Relaxed structures: Mg2ZnSn5O8

In Mg2ZnSn5O8, one Mg atom in 4 (site 2 of 2) was replaced by Li, In or Sb. All runs used one cell of 32 atoms, in which the atoms and the lattice relaxed.

Li substituting for Mg (site 2 of 2) in Mg2ZnSn5O8 (Pmm2), 1 in 4, relaxed in r2SCAN+rVV10:
{"group": "Fmm2", "cell": {"a": 10.828, "b": 10.828, "c": 17.575}, "sites": [["Li", "4a", 0, 0, 0.968], ["Mg", "4a", 0, 0, 0.4725], ["Mg", "8d", 0.2488, 0, 0.7873], ["O", "16e", 0.1242, 0.1238, 0.7573], ["O", "16e", 0.1245, 0.1238, 0.2594], ["O", "16e", 0.126, 0.1259, 0.495], ["O", "16e", 0.1276, 0.1274, 0.9953], ["Sn", "4a", 0, 0, 0.1972], ["Sn", "4a", 0, 0, 0.6946], ["Sn", "8b", 0.25, 0.25, 0.1967], ["Sn", "8b", 0.25, 0.25, 0.4355], ["Sn", "8c", 0, 0.2435, 0.0572], ["Sn", "8d", 0.2436, 0, 0.0576], ["Zn", "8c", 0, 0.2491, 0.7856]]}

Li substituting for Mg (site 2 of 2) in Mg2ZnSn5O8 (Pmm2), 1 in 4, relaxed in rVV10:
{"group": "Fmm2", "cell": {"a": 11.075, "b": 11.076, "c": 17.779}, "sites": [["Li", "4a", 0, 0, 0.9637], ["Mg", "4a", 0, 0, 0.4659], ["Mg", "8d", 0.2487, 0, 0.7909], ["O", "16e", 0.1246, 0.1237, 0.7625], ["O", "16e", 0.1249, 0.1237, 0.2648], ["O", "16e", 0.125, 0.1247, 0.4899], ["O", "16e", 0.1274, 0.1271, 0.9909], ["Sn", "4a", 0, 0, 0.2016], ["Sn", "4a", 0, 0, 0.6988], ["Sn", "8b", 0.25, 0.25, 0.2004], ["Sn", "8b", 0.25, 0.25, 0.4308], ["Sn", "8c", 0, 0.2443, 0.0528], ["Sn", "8d", 0.2444, 0, 0.0533], ["Zn", "8c", 0, 0.249, 0.7906]]}

In substituting for Mg (site 2 of 2) in Mg2ZnSn5O8 (Pmm2), 1 in 4, spin-polarized, relaxed in r2SCAN+rVV10:
{"group": "Fmm2", "cell": {"a": 10.785, "b": 10.789, "c": 18.333}, "sites": [["In", "4a", 0, 0, 0.069], ["Mg", "4a", 0, 0, 0.5209], ["Mg", "8c", 0, 0.2457, 0.2147], ["O", "16e", 0.1239, 0.1244, 0.2494], ["O", "16e", 0.125, 0.1257, 0.7411], ["O", "16e", 0.126, 0.126, 0.9999], ["O", "16e", 0.1268, 0.1269, 0.4995], ["Sn", "4a", 0, 0, 0.3081], ["Sn", "4a", 0, 0, 0.7996], ["Sn", "8b", 0.25, 0.25, 0.0594], ["Sn", "8b", 0.25, 0.25, 0.304], ["Sn", "8c", 0, 0.2445, 0.9384], ["Sn", "8d", 0.2446, 0, 0.9385], ["Zn", "8d", 0.2464, 0, 0.2164]]}

In substituting for Mg (site 2 of 2) in Mg2ZnSn5O8 (Pmm2), 1 in 4, spin-polarized, relaxed in rVV10:
{"group": "Fmm2", "cell": {"a": 11.076, "b": 11.08, "c": 18.413}, "sites": [["In", "4a", 0, 0, 0.0689], ["Mg", "4a", 0, 0, 0.5276], ["Mg", "8c", 0, 0.2482, 0.2125], ["O", "16e", 0.1238, 0.1248, 0.2417], ["O", "16e", 0.1244, 0.1253, 0.7368], ["O", "16e", 0.1252, 0.1255, 0.5046], ["O", "16e", 0.1256, 0.1257, 0.0046], ["Sn", "4a", 0, 0, 0.3023], ["Sn", "4a", 0, 0, 0.7978], ["Sn", "8b", 0.25, 0.25, 0.066], ["Sn", "8b", 0.25, 0.25, 0.3], ["Sn", "8c", 0, 0.2468, 0.9425], ["Sn", "8d", 0.2468, 0, 0.9427], ["Zn", "8d", 0.2483, 0, 0.2123]]}

Sb substituting for Mg (site 2 of 2) in Mg2ZnSn5O8 (Pmm2), 1 in 4, relaxed in r2SCAN+rVV10:
{"group": "Fmm2", "cell": {"a": 10.776, "b": 10.784, "c": 18.552}, "sites": [["Mg", "4a", 0, 0, 0.5299], ["Mg", "8c", 0, 0.2475, 0.7156], ["O", "16e", 0.1204, 0.1203, 0.0038], ["O", "16e", 0.1241, 0.1246, 0.7477], ["O", "16e", 0.125, 0.1253, 0.2429], ["O", "16e", 0.1281, 0.1282, 0.4982], ["Sb", "4a", 0, 0, 0.0558], ["Sn", "4a", 0, 0, 0.3001], ["Sn", "4a", 0, 0, 0.8066], ["Sn", "8b", 0.25, 0.25, 0.0628], ["Sn", "8b", 0.25, 0.25, 0.3032], ["Sn", "8c", 0, 0.248, 0.4359], ["Sn", "8d", 0.248, 0, 0.4359], ["Zn", "8d", 0.2473, 0, 0.7154]]}

Sb substituting for Mg (site 2 of 2) in Mg2ZnSn5O8 (Pmm2), 1 in 4, relaxed in rVV10:
{"group": "Fmm2", "cell": {"a": 11.046, "b": 11.047, "c": 18.588}, "sites": [["Mg", "4a", 0, 0, 0.4679], ["Mg", "8d", 0.2477, 0, 0.2863], ["O", "16e", 0.1205, 0.1202, 0.9924], ["O", "16e", 0.1248, 0.1239, 0.2573], ["O", "16e", 0.1255, 0.1248, 0.7623], ["O", "16e", 0.1269, 0.1265, 0.4976], ["Sb", "4a", 0, 0, 0.9392], ["Sn", "4a", 0, 0, 0.1963], ["Sn", "4a", 0, 0, 0.7032], ["Sn", "8b", 0.25, 0.25, 0.2], ["Sn", "8b", 0.25, 0.25, 0.4311], ["Sn", "8c", 0, 0.248, 0.56], ["Sn", "8d", 0.2482, 0, 0.5602], ["Zn", "8c", 0, 0.247, 0.29]]}
